Crystal record: KTiHf2O6 (Amm2)

This crystal was derived from NaLaHf2O6 (Amm2; itself made from BaTiO3 by substitution) by replacing Na by K, then replacing La by Ti.

VASP relaxed the cell in r2SCAN, with PBE PAW potentials (O, K_sv, Ti_sv, Hf_pv), a 520 eV cutoff, Gaussian smearing of 0.02 eV. A copy was also relaxed with PBEsol (VASP) and the machine-learned potential MACE-MPA-0+D3(BJ).

Computing times, on virtual CPUs of a shared server
Method | k-points | One run
r2SCAN (VASP) | 3×6×6 | 4.4 min on 2 CPUs
PBEsol (VASP) | 3×6×6 | 2.6 min on 2 CPUs
SCAN (VASP) | 3×6×6 | 6.6 min on 2 CPUs
MACE-MPA-0+D3(BJ) | n/a | under 1 s on 1 CPU
One run is the wall time to compute the 10-atom cell from scratch, at fixed geometry with those k-points, plus any analysis of its bands, orbitals and charges, which differs between methods.

A machine-learned potential finds that this structure, once disturbed, distorts and gains at least 82 meV per atom. Bulk KTiHf2O6 was computed with parallel spins. At its relaxed geometry under PBEsol, one antiparallel start ends about 65 meV per magnetic atom higher, and no other order was tried.

The crystal is orthorhombic (Amm2). Its primitive cell in extended XYZ format, in Å:
10
Lattice="8.1662 0 0 0 2.8244 2.9516 0 -2.8244 2.9516" pbc="T T T"
O 2.333 1.539 4.205
O 2.333 -1.539 4.205
O 0 0 2.939
O 5.833 1.539 4.205
O 5.833 -1.539 4.205
O 4.083 0 2.696
K 0 0 0.033
Ti 4.083 0 0.873
Hf 2.018 0 2.959
Hf 6.148 0 2.959

At 0 K, MACE-MPA-0+D3(BJ) finds it unstable, with imaginary vibration at the zone centre (down to 72i cm⁻¹).

Band gap (eV): r2SCAN gives 0.66, PBEsol gives 0.00
Formation energy (eV/atom): r2SCAN gives −3.211, PBEsol gives −2.973, MACE-MPA-0+D3(BJ) gives −3.140
Spin moment per atom (μB): r2SCAN gives 0.10, PBEsol gives 0.10
Volume per atom (Å³): r2SCAN gives 13.62, PBEsol gives 13.50, MACE-MPA-0+D3(BJ) gives 13.85

In r2SCAN the valence edge is mainly Ti d; the conduction edge is mainly Ti d.